Relaxed structures: BaGd2Se3

Biaxial strain was applied to BaGd2Se3 in the (100) plane. Positive strain is tensile. Indices refer to the conventional cell of the ordered crystal (C2/m). The atoms and the rest of the lattice relaxed, so that the only stress is the imposed one.

BaGd2Se3 (C2/m), -0.8% biaxial strain in the (100) plane, spin-polarized, relaxed in PBEsol:
{"group": "C2/m", "cell": {"a": 7.322, "b": 4.151, "c": 10.515, "beta": 90.47}, "sites": [["Ba", "2a", 0, 0, 0], ["Gd", "4i", 0.1671, 0.5, 0.3488], ["Se", "2c", 0, 0, 0.5], ["Se", "4i", 0.1667, 0.5, 0.804]]}

BaGd2Se3 (C2/m), -0.8% biaxial strain in the (100) plane, spin-polarized, relaxed in r2SCAN:
{"group": "C2/m", "cell": {"a": 7.447, "b": 4.205, "c": 10.606, "beta": 90.58}, "sites": [["Ba", "2a", 0, 0, 0], ["Gd", "4i", 0.168, 0.5, 0.3508], ["Se", "2c", 0, 0, 0.5], ["Se", "4i", 0.1666, 0.5, 0.8032]]}

BaGd2Se3 (C2/m), -0.8% biaxial strain in the (100) plane, spin-polarized, relaxed in HSE06:
{"group": "C2/m", "cell": {"a": 7.484, "b": 4.195, "c": 10.537, "beta": 90.86}, "sites": [["Ba", "2a", 0, 0, 0], ["Gd", "4i", 0.1691, 0.5, 0.3528], ["Se", "2c", 0, 0, 0.5], ["Se", "4i", 0.1664, 0.5, 0.804]]}

BaGd2Se3 (C2/m), +0.8% biaxial strain in the (100) plane, spin-polarized, relaxed in PBEsol:
{"group": "C2/m", "cell": {"a": 7.214, "b": 4.218, "c": 10.684, "beta": 90.32}, "sites": [["Ba", "2a", 0, 0, 0], ["Gd", "4i", 0.1671, 0.5, 0.6513], ["Se", "2c", 0, 0, 0.5], ["Se", "4i", 0.1664, 0.5, 0.1964]]}

BaGd2Se3 (C2/m), +0.8% biaxial strain in the (100) plane, spin-polarized, relaxed in r2SCAN:
{"group": "C2/m", "cell": {"a": 7.332, "b": 4.273, "c": 10.777, "beta": 90.22}, "sites": [["Ba", "2a", 0, 0, 0], ["Gd", "4i", 0.1675, 0.5, 0.6496], ["Se", "2c", 0, 0, 0.5], ["Se", "4i", 0.1664, 0.5, 0.1973]]}

BaGd2Se3 (C2/m), +0.8% biaxial strain in the (100) plane, spin-polarized, relaxed in HSE06:
{"group": "C2/m", "cell": {"a": 7.343, "b": 4.263, "c": 10.707, "beta": 90.11}, "sites": [["Ba", "2a", 0, 0, 0], ["Gd", "4i", 0.1679, 0.5, 0.6478], ["Se", "2c", 0, 0, 0.5], ["Se", "4i", 0.1664, 0.5, 0.1966]]}

BaGd2Se3 (C2/m), +1.6% biaxial strain in the (100) plane, spin-polarized, relaxed in PBEsol:
{"group": "C2/m", "cell": {"a": 7.162, "b": 4.252, "c": 10.769, "beta": 90.7}, "sites": [["Ba", "2a", 0, 0, 0], ["Gd", "4i", 0.1671, 0.5, 0.6514], ["Se", "2c", 0, 0, 0.5], ["Se", "4i", 0.1663, 0.5, 0.1965]]}

BaGd2Se3 (C2/m), +1.6% biaxial strain in the (100) plane, spin-polarized, relaxed in r2SCAN:
{"group": "C2/m", "cell": {"a": 7.278, "b": 4.306, "c": 10.863, "beta": 90.59}, "sites": [["Ba", "2a", 0, 0, 0], ["Gd", "4i", 0.1674, 0.5, 0.6497], ["Se", "2c", 0, 0, 0.5], ["Se", "4i", 0.1662, 0.5, 0.1975]]}

BaGd2Se3 (C2/m), +1.6% biaxial strain in the (100) plane, spin-polarized, relaxed in HSE06:
{"group": "C2/m", "cell": {"a": 7.286, "b": 4.297, "c": 10.792, "beta": 90.5}, "sites": [["Ba", "2a", 0, 0, 0], ["Gd", "4i", 0.1675, 0.5, 0.6479], ["Se", "2c", 0, 0, 0.5], ["Se", "4i", 0.1663, 0.5, 0.1968]]}

BaGd2Se3 (C2/m), +1.6% biaxial strain in the (100) plane, other dimensions held, spin-polarized, relaxed in PBEsol:
{"group": "C2/m", "cell": {"a": 7.267, "b": 4.252, "c": 10.769, "beta": 90.06}, "sites": [["Ba", "2a", 0, 0, 0], ["Gd", "4i", 0.1668, 0.5, 0.3489], ["Se", "2c", 0, 0, 0.5], ["Se", "4i", 0.1669, 0.5, 0.8032]]}

BaGd2Se3 (C2/m), +1.6% biaxial strain in the (100) plane, other dimensions held, spin-polarized, relaxed in r2SCAN:
{"group": "C2/m", "cell": {"a": 7.387, "b": 4.306, "c": 10.863, "beta": 90.16}, "sites": [["Ba", "2a", 0, 0, 0], ["Gd", "4i", 0.1673, 0.5, 0.3508], ["Se", "2c", 0, 0, 0.5], ["Se", "4i", 0.1668, 0.5, 0.8022]]}

BaGd2Se3 (C2/m), +1.6% biaxial strain in the (100) plane, other dimensions held, spin-polarized, relaxed in HSE06:
{"group": "C2/m", "cell": {"a": 7.404, "b": 4.297, "c": 10.792, "beta": 90.31}, "sites": [["Ba", "2a", 0, 0, 0], ["Gd", "4i", 0.1677, 0.5, 0.353], ["Se", "2c", 0, 0, 0.5], ["Se", "4i", 0.1668, 0.5, 0.8028]]}
